Relaxed structures: GeAs2Te4

Sheets with different numbers of (0001) layers were taken from layered GeAs2Te4, stacked as in the bulk. Each sheet stands free in vacuum, and its atoms and in-plane lattice relaxed.

GeAs2Te4 (R-3m), relaxed in LDA (our DFT code):
{"group": "R-3m", "cell": {"a": 4.053, "c": 38.512}, "sites": [["As", "6c", 0, 0, 0.4249], ["Ge", "3a", 0, 0, 0], ["Te", "6c", 0, 0, 0.132], ["Te", "6c", 0, 0, 0.2887]]}

A sheet of GeAs2Te4 (R-3m), 1 layer, relaxed in r2SCAN+rVV10 (our DFT code):
7
Lattice="4.0678 0 0 -2.0339 3.5229 0 0 0 23.5289" pbc="T T F"
Te 0 0 6.592
As 2.034 1.174 8.15
Te 0 2.349 10.014
Ge 0 0 11.764
Te 2.034 1.174 13.515
As 0 2.349 15.379
Te 0 0 16.937

A sheet of GeAs2Te4 (R-3m), 1 layer, relaxed in rVV10 (VASP):
7
Lattice="4.169 0 0 -2.0845 3.6105 0 0 0 23.5289" pbc="T T F"
Te 0 0 6.448
As 2.085 1.203 8.033
Te 0 2.407 9.954
Ge 0 0 11.764
Te 2.085 1.203 13.575
As 0 2.407 15.496
Te 0 0 17.081

A sheet of GeAs2Te4 (R-3m), 1 layer, relaxed in LDA (our DFT code):
7
Lattice="4.0132 0 0 -2.0066 3.4756 0 0 0 23.5289" pbc="T T F"
Te 0 0 6.653
As 2.007 1.159 8.204
Te 0 2.317 10.029
Ge 0 0 11.764
Te 2.007 1.159 13.5
As 0 2.317 15.324
Te 0 0 16.876

A sheet of GeAs2Te4 (R-3m), 2 layers, relaxed in r2SCAN+rVV10 (our DFT code):
14
Lattice="4.0759 0 0 -2.038 3.5298 0 0 0 36.9206" pbc="T T F"
Te 0 0 6.556
As 2.038 1.177 8.109
Te 0 2.353 9.973
Ge 0 0 11.714
Te 2.038 1.177 13.467
As 0 2.353 15.32
Te 0 0 16.887
Te 2.038 1.177 20.033
As 0 2.353 21.6
Te 0 0 23.453
Ge 2.038 1.177 25.206
Te 0 2.353 26.948
As 0 0 28.812
Te 2.038 1.177 30.364

A sheet of GeAs2Te4 (R-3m), 2 layers, relaxed in rVV10 (VASP):
14
Lattice="4.1872 0 0 -2.0936 3.6262 0 0 0 36.9206" pbc="T T F"
Te 0 0 6.409
As 2.094 1.209 7.982
Te 0 2.417 9.903
Ge 0 0 11.695
Te 2.094 1.209 13.511
As 0 2.417 15.413
Te 0 0 17.007
Te 2.094 1.209 19.913
As 0 2.417 21.508
Te 0 0 23.41
Ge 2.094 1.209 25.225
Te 0 2.417 27.017
As 0 0 28.939
Te 2.094 1.209 30.512

A sheet of GeAs2Te4 (R-3m), 2 layers, relaxed in LDA (our DFT code):
14
Lattice="4.0319 0 0 -2.016 3.4917 0 0 0 36.9206" pbc="T T F"
Te 0 0 6.911
As 2.016 1.164 8.447
Te 0 2.328 10.272
Ge 0 0 11.987
Te 2.016 1.164 13.729
As 0 2.328 15.537
Te 0 0 17.109
Te 2.016 1.164 19.812
As 0 2.328 21.384
Te 0 0 23.192
Ge 2.016 1.164 24.933
Te 0 2.328 26.649
As 0 0 28.474
Te 2.016 1.164 30.01
